LiLuTe2 (R-3m)

The starting structure is a calculated one from the Alexandria database (agm002219408).

HSE06: hybrid DFT (our DFT code), gave the structure
r2SCAN: meta-GGA DFT (our DFT code), relaxed for itself
r2SCAN+SOC: meta-GGA DFT (our DFT code), at the HSE06 geometry
PET-OMAD-S: machine-learned potential, relaxed for itself

Computing times, on virtual CPUs of a shared AMD EPYC server
Method | k-points | One run
HSE06 (our DFT code) | 8×8×8 | 24 s on 6 CPUs
HSE06 (VASP) | 4×4×4 | not given
r2SCAN (our DFT code) | 8×8×8 | 34 s on 1 CPU
r2SCAN+SOC (our DFT code) | 8×8×8 | 53 s on 2 CPUs
mBEEF (VASP) | 8×8×8 | not given
HISS+SOC (our DFT code) | 5×5×5 | 96 s on 4 CPUs
PET-OMAD-S | n/a | under 1 s on 1 CPU
One run is the wall time to compute the 4-atom cell from scratch, at fixed geometry with those k-points, plus any analysis of its bands, orbitals and charges, which differs between methods. Semilocal runs correct the energies, forces and stresses of HSE06 (VASP) for a coarse k-mesh, and a single run's time leaves them out.

Band gap (eV): HSE06 gives 1.70, r2SCAN gives 1.41, r2SCAN+SOC gives 1.09
Formation energy (eV/atom): HSE06 gives −1.457, r2SCAN gives −1.462, PET-OMAD-S gives −1.092
Volume per atom (Å³): HSE06 gives 27.73, r2SCAN gives 27.89, PET-OMAD-S gives 26.71
Bulk modulus (GPa): PET-OMAD-S gives 34
Harmonic-mean electron mass (m_e): r2SCAN gives 0.390, r2SCAN+SOC gives 0.386
Harmonic-mean hole mass (m_e): r2SCAN gives 0.34, r2SCAN+SOC gives 0.33
Shear modulus (GPa): PET-OMAD-S gives 18
Debye temperature from elasticity (K): PET-OMAD-S gives 181
Highest TO phonon at Γ (cm⁻¹): PET-OMAD-S gives 210

In HSE06 the gap is indirect; the valence edge is mainly Te p; the conduction edge is mainly Lu d.

At 0 K, PBEsol in our DFT code finds no imaginary vibration at the zone centre, though PET-OMAD-S finds a vibration that is very soft or unstable.

The crystal is trigonal (R-3m). Its primitive cell in extended XYZ format, in Å:
4
Lattice="2.136 3.6997 0 -2.136 3.6997 0 0 -2.4665 7.0169" pbc="T T T"
Li 0 0 0
Te 0 0 5.27
Te 0 4.933 1.747
Lu 0 2.466 3.508

Li has 6 Te at 3.02 Å; Lu has 6 Te at 3.03 Å.